Relaxed structures: Rb2NaAlCl6

In Rb2NaAlCl6, every Al atom was replaced by Sc, As or In. Each began in the structure of Rb2NaAlCl6, and the atoms and the lattice relaxed within its symmetry.

Rb2NaAlCl6 (Fm-3m), relaxed in HSE06 (VASP):
{"group": "Fm-3m", "cell": {"a": 10.18}, "sites": [["Al", "4b", 0, 0, 0.5], ["Cl", "24e", 0, 0, 0.2712], ["Na", "4a", 0, 0, 0], ["Rb", "8c", 0.25, 0.25, 0.25]]}

Rb2NaAlCl6 (Fm-3m), relaxed in PBEsol (GPAW):
{"group": "Fm-3m", "cell": {"a": 10.056}, "sites": [["Al", "4b", 0, 0, 0.5], ["Cl", "24e", 0, 0, 0.2688], ["Na", "4a", 0, 0, 0], ["Rb", "8c", 0.25, 0.25, 0.25]]}

Rb2NaAlCl6 (Fm-3m), relaxed in r2SCAN (VASP):
{"group": "Fm-3m", "cell": {"a": 10.083}, "sites": [["Al", "4b", 0, 0, 0.5], ["Cl", "24e", 0, 0, 0.269], ["Na", "4a", 0, 0, 0], ["Rb", "8c", 0.25, 0.25, 0.25]]}

Rb2NaAlCl6 (Fm-3m), relaxed in LDA (VASP):
{"group": "Fm-3m", "cell": {"a": 9.833}, "sites": [["Al", "4b", 0, 0, 0.5], ["Cl", "24e", 0, 0, 0.2662], ["Na", "4a", 0, 0, 0], ["Rb", "8c", 0.25, 0.25, 0.25]]}

Rb2NaAlCl6 (Fm-3m), relaxed in revTPSS (VASP):
{"group": "Fm-3m", "cell": {"a": 10.195}, "sites": [["Al", "4b", 0, 0, 0.5], ["Cl", "24e", 0, 0, 0.2705], ["Na", "4a", 0, 0, 0], ["Rb", "8c", 0.25, 0.25, 0.25]]}

Rb2NaScCl6 (Fm-3m), relaxed in HSE06 (VASP):
{"group": "Fm-3m", "cell": {"a": 10.452}, "sites": [["Cl", "24e", 0, 0, 0.2623], ["Na", "4a", 0, 0, 0], ["Rb", "8c", 0.25, 0.25, 0.25], ["Sc", "4b", 0, 0, 0.5]]}

Rb2NaScCl6 (Fm-3m), relaxed in PBEsol (GPAW):
{"group": "Fm-3m", "cell": {"a": 10.293}, "sites": [["Cl", "24e", 0, 0, 0.261], ["Na", "4a", 0, 0, 0], ["Rb", "8c", 0.25, 0.25, 0.25], ["Sc", "4b", 0, 0, 0.5]]}

Rb2NaScCl6 (Fm-3m), relaxed in r2SCAN (VASP):
{"group": "Fm-3m", "cell": {"a": 10.353}, "sites": [["Cl", "24e", 0, 0, 0.2602], ["Na", "4a", 0, 0, 0], ["Rb", "8c", 0.25, 0.25, 0.25], ["Sc", "4b", 0, 0, 0.5]]}

Rb2NaAsCl6 (Fm-3m), unstable to distortion according to a learned potential, relaxed in HSE06 (VASP):
{"group": "Fm-3m", "cell": {"a": 10.455}, "sites": [["As", "4b", 0, 0, 0.5], ["Cl", "24e", 0, 0, 0.2626], ["Na", "4a", 0, 0, 0], ["Rb", "8c", 0.25, 0.25, 0.25]]}

Rb2NaAsCl6 (Fm-3m), unstable to distortion according to a learned potential, relaxed in PBEsol (GPAW):
{"group": "Fm-3m", "cell": {"a": 10.325}, "sites": [["As", "4b", 0, 0, 0.5], ["Cl", "24e", 0, 0, 0.2605], ["Na", "4a", 0, 0, 0], ["Rb", "8c", 0.25, 0.25, 0.25]]}

Rb2NaAsCl6 (Fm-3m), unstable to distortion according to a learned potential, relaxed in r2SCAN (VASP):
{"group": "Fm-3m", "cell": {"a": 10.366}, "sites": [["As", "4b", 0, 0, 0.5], ["Cl", "24e", 0, 0, 0.2601], ["Na", "4a", 0, 0, 0], ["Rb", "8c", 0.25, 0.25, 0.25]]}

Rb2NaInCl6 (Fm-3m), unstable to distortion according to a learned potential, relaxed in HSE06 (VASP):
{"group": "Fm-3m", "cell": {"a": 10.519}, "sites": [["Cl", "24e", 0, 0, 0.2608], ["In", "4b", 0, 0, 0.5], ["Na", "4a", 0, 0, 0], ["Rb", "8c", 0.25, 0.25, 0.25]]}

Rb2NaInCl6 (Fm-3m), unstable to distortion according to a learned potential, relaxed in PBEsol (GPAW):
{"group": "Fm-3m", "cell": {"a": 10.378}, "sites": [["Cl", "24e", 0, 0, 0.2589], ["In", "4b", 0, 0, 0.5], ["Na", "4a", 0, 0, 0], ["Rb", "8c", 0.25, 0.25, 0.25]]}

Rb2NaInCl6 (Fm-3m), unstable to distortion according to a learned potential, relaxed in r2SCAN (VASP):
{"group": "Fm-3m", "cell": {"a": 10.42}, "sites": [["Cl", "24e", 0, 0, 0.2586], ["In", "4b", 0, 0, 0.5], ["Na", "4a", 0, 0, 0], ["Rb", "8c", 0.25, 0.25, 0.25]]}

Rb2NaInCl6 (Fm-3m), unstable to distortion according to a learned potential, relaxed in LDA (VASP):
{"group": "Fm-3m", "cell": {"a": 10.153}, "sites": [["Cl", "24e", 0, 0, 0.2561], ["In", "4b", 0, 0, 0.5], ["Na", "4a", 0, 0, 0], ["Rb", "8c", 0.25, 0.25, 0.25]]}

Rb2NaInCl6 (Fm-3m), unstable to distortion according to a learned potential, relaxed in revTPSS (VASP):
{"group": "Fm-3m", "cell": {"a": 10.545}, "sites": [["Cl", "24e", 0, 0, 0.2601], ["In", "4b", 0, 0, 0.5], ["Na", "4a", 0, 0, 0], ["Rb", "8c", 0.25, 0.25, 0.25]]}

Rb2NaScCl6 (Fm-3m), held on the lattice of Rb2NaAlCl6, relaxed in HSE06 (VASP):
{"group": "Fm-3m", "cell": {"a": 10.182}, "sites": [["Cl", "24e", 0, 0, 0.259], ["Na", "4a", 0, 0, 0], ["Rb", "8c", 0.25, 0.25, 0.25], ["Sc", "4b", 0, 0, 0.5]]}

Rb2NaScCl6 (Fm-3m), held on the lattice of Rb2NaAlCl6, relaxed in PBEsol (GPAW):
{"group": "Fm-3m", "cell": {"a": 10.056}, "sites": [["Cl", "24e", 0, 0, 0.2581], ["Na", "4a", 0, 0, 0], ["Rb", "8c", 0.25, 0.25, 0.25], ["Sc", "4b", 0, 0, 0.5]]}

Rb2NaScCl6 (Fm-3m), held on the lattice of Rb2NaAlCl6, relaxed in r2SCAN (VASP):
{"group": "Fm-3m", "cell": {"a": 10.083}, "sites": [["Cl", "24e", 0, 0, 0.257], ["Na", "4a", 0, 0, 0], ["Rb", "8c", 0.25, 0.25, 0.25], ["Sc", "4b", 0, 0, 0.5]]}
